Relaxed structures: Zr2Co21B6

In Zr2Co21B6, every Zr atom was replaced by Ti, Hf or Ta. Each began in the structure of Zr2Co21B6, and the atoms and the lattice relaxed within its symmetry.

Zr2Co21B6 (Fm-3m), spin-polarized, relaxed in PBE (GPAW):
{"group": "Fm-3m", "cell": {"a": 10.579}, "sites": [["B", "24e", 0, 0, 0.2734], ["Co", "4a", 0, 0, 0], ["Co", "32f", 0.1144, 0.1144, 0.3856], ["Co", "48h", 0, 0.1688, 0.1688], ["Zr", "8c", 0.25, 0.25, 0.25]]}

Ti2Co21B6 (Fm-3m), spin-polarized, relaxed in PBE (GPAW):
{"group": "Fm-3m", "cell": {"a": 10.471}, "sites": [["B", "24e", 0, 0, 0.2745], ["Co", "4a", 0, 0, 0], ["Co", "32f", 0.1176, 0.1176, 0.3824], ["Co", "48h", 0, 0.1692, 0.1692], ["Ti", "8c", 0.25, 0.25, 0.25]]}

Hf2Co21B6 (Fm-3m), spin-polarized, relaxed in PBE (GPAW):
{"group": "Fm-3m", "cell": {"a": 10.571}, "sites": [["B", "24e", 0, 0, 0.2734], ["Co", "4a", 0, 0, 0], ["Co", "32f", 0.1143, 0.1143, 0.3857], ["Co", "48h", 0, 0.1689, 0.1689], ["Hf", "8c", 0.25, 0.25, 0.25]]}

Ta2Co21B6 (Fm-3m), spin-polarized, relaxed in PBE (GPAW):
{"group": "Fm-3m", "cell": {"a": 10.509}, "sites": [["B", "24e", 0, 0, 0.2736], ["Co", "4a", 0, 0, 0], ["Co", "32f", 0.1163, 0.1163, 0.3837], ["Co", "48h", 0, 0.1693, 0.1693], ["Ta", "8c", 0.25, 0.25, 0.25]]}
